Crystal record: Ga2SnTe4 (C2/m)

Ga2SnTe4 was built from Sc2GeTe4 (C2/m) by replacing Sc by Ga, then replacing Ge by Sn.

Structure relaxed by PBEsol in our DFT code. Relaxed separately: the hybrid HSE06 (our DFT code), r2SCAN (our DFT code) and the hybrid HSE12s (our DFT code).

Computing times, on virtual CPUs of a shared Intel Xeon server
Method | k-points | One run
PBEsol (our DFT code) | 10×6×10 | 3.3 min on 1 CPU
TM (VASP) | 10×6×10 | not given
r2SCAN (our DFT code) | 10×6×10 | 1.8 min on 2 CPUs
HSE06 (our DFT code) | 8×5×8 | 71 s on 12 CPUs
HSE12s (our DFT code) | 8×5×8 | 69 s on 12 CPUs
One run is the wall time to compute the 7-atom cell from scratch, at fixed geometry with those k-points, plus any analysis of its bands, orbitals and charges, which differs between methods.

HSE06 tends to make a metal's bands too wide and its moments too large, so a GGA is often nearer to measurement. HSE12s tends to make a metal's bands too wide and its moments too large, so a GGA is often nearer to measurement. HSE12s is a refit of the screened hybrid HSE06, with more exact exchange of half the range. The density of states is a broadened average over interpolated bands, and can be 20% or more from the value at the Fermi level itself. A review of the runs doubts the highest phonon at Γ, density of states, bulk modulus, shear modulus and volume per atom from r2SCAN (our DFT code), HSE06 (our DFT code) and HSE12s (our DFT code), as this method may have relaxed the cell to another structure than the given one.

Monoclinic, C2/m (No. 12), with a = 14.687 Å, b = 4.227 Å, c = 6.957 Å, β = 110.6°
Ga 4i (0.2733, 0, 0.311)
Sn 2a (0, 0, 0)
Te 4i (0.1215, 0, 0.459), 4i (0.3542, 0, 0.012)

At 0 K, PBEsol finds a vibration that is very soft or unstable, though r2SCAN finds no imaginary vibration at the zone centre.

Property | PBEsol | HSE06 | r2SCAN | HSE12s
Formation energy (eV/atom) | −0.179 | −0.253 | −0.237 | n/a
Volume per atom (Å³) | 28.88 | 33.94 | 33.73 | 33.85
Bulk modulus (GPa) | 27 | n/a | 20 | n/a
Density of states at E_F (states/eV per atom) | 0.31 | 0.08 | 0.20 | 0.09
Shear modulus (GPa) | 11 | n/a | 10 | n/a
Debye temperature from elasticity (K) | 142 | n/a | 142 | n/a
Highest phonon at Γ (cm⁻¹) | 187 | n/a | 233 | n/a

It has no band gap in PBEsol. It has none in HSE06 or HSE12s either. The machine-learned potential SevenNet-l3i5 has no result, as it relaxes the parent to another structure.